Relaxed structures: In3Ga4Sb3As4

Hydrostatic pressure was applied to In3Ga4Sb3As4. The atoms and the lattice relaxed at each pressure.

In3Ga4Sb3As4 (R3m), relaxed in GAM (VASP):
{"group": "R3m", "cell": {"a": 4.414, "c": 75.75}, "sites": [["As", "3a", 0, 0, 0.2541], ["As", "3a", 0, 0, 0.389], ["As", "3a", 0, 0, 0.6788], ["As", "3a", 0, 0, 0.9688], ["Ga", "3a", 0, 0, 0.0023], ["Ga", "3a", 0, 0, 0.4223], ["Ga", "3a", 0, 0, 0.7122], ["Ga", "3a", 0, 0, 0.8577], ["In", "3a", 0, 0, 0.1395], ["In", "3a", 0, 0, 0.2901], ["In", "3a", 0, 0, 0.5753], ["Sb", "3a", 0, 0, 0.1013], ["Sb", "3a", 0, 0, 0.5367], ["Sb", "3a", 0, 0, 0.8217]]}

In3Ga4Sb3As4 (R3m), at 1.5 GPa, relaxed in r2SCAN (VASP):
{"group": "R3m", "cell": {"a": 4.247, "c": 73.105}, "sites": [["As", "3a", 0, 0, 0.2544], ["As", "3a", 0, 0, 0.3886], ["As", "3a", 0, 0, 0.6787], ["As", "3a", 0, 0, 0.9691], ["Ga", "3a", 0, 0, 0.0026], ["Ga", "3a", 0, 0, 0.4219], ["Ga", "3a", 0, 0, 0.7122], ["Ga", "3a", 0, 0, 0.8578], ["In", "3a", 0, 0, 0.139], ["In", "3a", 0, 0, 0.2903], ["In", "3a", 0, 0, 0.5754], ["Sb", "3a", 0, 0, 0.101], ["Sb", "3a", 0, 0, 0.5369], ["Sb", "3a", 0, 0, 0.822]]}

In3Ga4Sb3As4 (R3m), at 1.5 GPa, relaxed in PBEsol (VASP):
{"group": "R3m", "cell": {"a": 4.231, "c": 72.848}, "sites": [["As", "3a", 0, 0, 0.2544], ["As", "3a", 0, 0, 0.3885], ["As", "3a", 0, 0, 0.6787], ["As", "3a", 0, 0, 0.9691], ["Ga", "3a", 0, 0, 0.0027], ["Ga", "3a", 0, 0, 0.4219], ["Ga", "3a", 0, 0, 0.7123], ["Ga", "3a", 0, 0, 0.8578], ["In", "3a", 0, 0, 0.139], ["In", "3a", 0, 0, 0.2903], ["In", "3a", 0, 0, 0.5754], ["Sb", "3a", 0, 0, 0.101], ["Sb", "3a", 0, 0, 0.5369], ["Sb", "3a", 0, 0, 0.822]]}

In3Ga4Sb3As4 (R3m), at 1.5 GPa, relaxed in GAM (VASP):
{"group": "R3m", "cell": {"a": 4.362, "c": 74.929}, "sites": [["As", "3a", 0, 0, 0.2542], ["As", "3a", 0, 0, 0.3888], ["As", "3a", 0, 0, 0.6788], ["As", "3a", 0, 0, 0.9689], ["Ga", "3a", 0, 0, 0.0024], ["Ga", "3a", 0, 0, 0.4221], ["Ga", "3a", 0, 0, 0.7122], ["Ga", "3a", 0, 0, 0.8578], ["In", "3a", 0, 0, 0.1393], ["In", "3a", 0, 0, 0.2902], ["In", "3a", 0, 0, 0.5754], ["Sb", "3a", 0, 0, 0.1012], ["Sb", "3a", 0, 0, 0.5368], ["Sb", "3a", 0, 0, 0.8218]]}

In3Ga4Sb3As4 (R3m), at 3 GPa, relaxed in r2SCAN (VASP):
{"group": "R3m", "cell": {"a": 4.213, "c": 72.59}, "sites": [["As", "3a", 0, 0, 0.2544], ["As", "3a", 0, 0, 0.3885], ["As", "3a", 0, 0, 0.6787], ["As", "3a", 0, 0, 0.9692], ["Ga", "3a", 0, 0, 0.0026], ["Ga", "3a", 0, 0, 0.4218], ["Ga", "3a", 0, 0, 0.7122], ["Ga", "3a", 0, 0, 0.8578], ["In", "3a", 0, 0, 0.139], ["In", "3a", 0, 0, 0.2903], ["In", "3a", 0, 0, 0.5754], ["Sb", "3a", 0, 0, 0.101], ["Sb", "3a", 0, 0, 0.5369], ["Sb", "3a", 0, 0, 0.8221]]}

In3Ga4Sb3As4 (R3m), at 3 GPa, relaxed in PBEsol (VASP):
{"group": "R3m", "cell": {"a": 4.197, "c": 72.327}, "sites": [["As", "3a", 0, 0, 0.2544], ["As", "3a", 0, 0, 0.3884], ["As", "3a", 0, 0, 0.6787], ["As", "3a", 0, 0, 0.9692], ["Ga", "3a", 0, 0, 0.0027], ["Ga", "3a", 0, 0, 0.4218], ["Ga", "3a", 0, 0, 0.7123], ["Ga", "3a", 0, 0, 0.8579], ["In", "3a", 0, 0, 0.1389], ["In", "3a", 0, 0, 0.2903], ["In", "3a", 0, 0, 0.5754], ["Sb", "3a", 0, 0, 0.101], ["Sb", "3a", 0, 0, 0.537], ["Sb", "3a", 0, 0, 0.8221]]}

In3Ga4Sb3As4 (R3m), at 3 GPa, relaxed in GAM (VASP):
{"group": "R3m", "cell": {"a": 4.317, "c": 74.229}, "sites": [["As", "3a", 0, 0, 0.2543], ["As", "3a", 0, 0, 0.3887], ["As", "3a", 0, 0, 0.6788], ["As", "3a", 0, 0, 0.969], ["Ga", "3a", 0, 0, 0.0025], ["Ga", "3a", 0, 0, 0.422], ["Ga", "3a", 0, 0, 0.7123], ["Ga", "3a", 0, 0, 0.8578], ["In", "3a", 0, 0, 0.1392], ["In", "3a", 0, 0, 0.2902], ["In", "3a", 0, 0, 0.5754], ["Sb", "3a", 0, 0, 0.1012], ["Sb", "3a", 0, 0, 0.5369], ["Sb", "3a", 0, 0, 0.8219]]}

In3Ga4Sb3As4 (R3m), at 4.5 GPa, relaxed in r2SCAN (VASP):
{"group": "R3m", "cell": {"a": 4.183, "c": 72.127}, "sites": [["As", "3a", 0, 0, 0.0307], ["As", "3a", 0, 0, 0.3213], ["As", "3a", 0, 0, 0.6116], ["As", "3a", 0, 0, 0.7455], ["Ga", "3a", 0, 0, 0.1421], ["Ga", "3a", 0, 0, 0.2878], ["Ga", "3a", 0, 0, 0.5783], ["Ga", "3a", 0, 0, 0.9973], ["In", "3a", 0, 0, 0.4246], ["In", "3a", 0, 0, 0.7096], ["In", "3a", 0, 0, 0.8611], ["Sb", "3a", 0, 0, 0.1779], ["Sb", "3a", 0, 0, 0.463], ["Sb", "3a", 0, 0, 0.8991]]}

In3Ga4Sb3As4 (R3m), at 4.5 GPa, relaxed in PBEsol (VASP):
{"group": "R3m", "cell": {"a": 4.167, "c": 71.858}, "sites": [["As", "3a", 0, 0, 0.2545], ["As", "3a", 0, 0, 0.3883], ["As", "3a", 0, 0, 0.6787], ["As", "3a", 0, 0, 0.9693], ["Ga", "3a", 0, 0, 0.0028], ["Ga", "3a", 0, 0, 0.4217], ["Ga", "3a", 0, 0, 0.7123], ["Ga", "3a", 0, 0, 0.8579], ["In", "3a", 0, 0, 0.1388], ["In", "3a", 0, 0, 0.2903], ["In", "3a", 0, 0, 0.5753], ["Sb", "3a", 0, 0, 0.1009], ["Sb", "3a", 0, 0, 0.537], ["Sb", "3a", 0, 0, 0.8221]]}

In3Ga4Sb3As4 (R3m), at 4.5 GPa, relaxed in GAM (VASP):
{"group": "R3m", "cell": {"a": 4.279, "c": 73.627}, "sites": [["As", "3a", 0, 0, 0.0311], ["As", "3a", 0, 0, 0.3212], ["As", "3a", 0, 0, 0.6112], ["As", "3a", 0, 0, 0.7459], ["Ga", "3a", 0, 0, 0.1423], ["Ga", "3a", 0, 0, 0.2875], ["Ga", "3a", 0, 0, 0.5778], ["Ga", "3a", 0, 0, 0.9975], ["In", "3a", 0, 0, 0.4248], ["In", "3a", 0, 0, 0.7099], ["In", "3a", 0, 0, 0.8608], ["Sb", "3a", 0, 0, 0.1781], ["Sb", "3a", 0, 0, 0.4632], ["Sb", "3a", 0, 0, 0.8987]]}

In3Ga4Sb3As4 (R3m), at 6 GPa, relaxed in r2SCAN (VASP):
{"group": "R3m", "cell": {"a": 4.156, "c": 71.704}, "sites": [["As", "3a", 0, 0, 0.0307], ["As", "3a", 0, 0, 0.3213], ["As", "3a", 0, 0, 0.6117], ["As", "3a", 0, 0, 0.7455], ["Ga", "3a", 0, 0, 0.1421], ["Ga", "3a", 0, 0, 0.2877], ["Ga", "3a", 0, 0, 0.5783], ["Ga", "3a", 0, 0, 0.9972], ["In", "3a", 0, 0, 0.4246], ["In", "3a", 0, 0, 0.7096], ["In", "3a", 0, 0, 0.8612], ["Sb", "3a", 0, 0, 0.1778], ["Sb", "3a", 0, 0, 0.463], ["Sb", "3a", 0, 0, 0.8991]]}

In3Ga4Sb3As4 (R3m), at 6 GPa, relaxed in PBEsol (VASP):
{"group": "R3m", "cell": {"a": 4.139, "c": 71.443}, "sites": [["As", "3a", 0, 0, 0.2545], ["As", "3a", 0, 0, 0.3882], ["As", "3a", 0, 0, 0.6787], ["As", "3a", 0, 0, 0.9693], ["Ga", "3a", 0, 0, 0.0029], ["Ga", "3a", 0, 0, 0.4217], ["Ga", "3a", 0, 0, 0.7123], ["Ga", "3a", 0, 0, 0.8579], ["In", "3a", 0, 0, 0.1387], ["In", "3a", 0, 0, 0.2904], ["In", "3a", 0, 0, 0.5753], ["Sb", "3a", 0, 0, 0.1009], ["Sb", "3a", 0, 0, 0.537], ["Sb", "3a", 0, 0, 0.8222]]}

In3Ga4Sb3As4 (R3m), at 6 GPa, relaxed in GAM (VASP):
{"group": "R3m", "cell": {"a": 4.244, "c": 73.085}, "sites": [["As", "3a", 0, 0, 0.0311], ["As", "3a", 0, 0, 0.3212], ["As", "3a", 0, 0, 0.6112], ["As", "3a", 0, 0, 0.7458], ["Ga", "3a", 0, 0, 0.1422], ["Ga", "3a", 0, 0, 0.2875], ["Ga", "3a", 0, 0, 0.5778], ["Ga", "3a", 0, 0, 0.9975], ["In", "3a", 0, 0, 0.4248], ["In", "3a", 0, 0, 0.7099], ["In", "3a", 0, 0, 0.8609], ["Sb", "3a", 0, 0, 0.178], ["Sb", "3a", 0, 0, 0.4632], ["Sb", "3a", 0, 0, 0.8987]]}
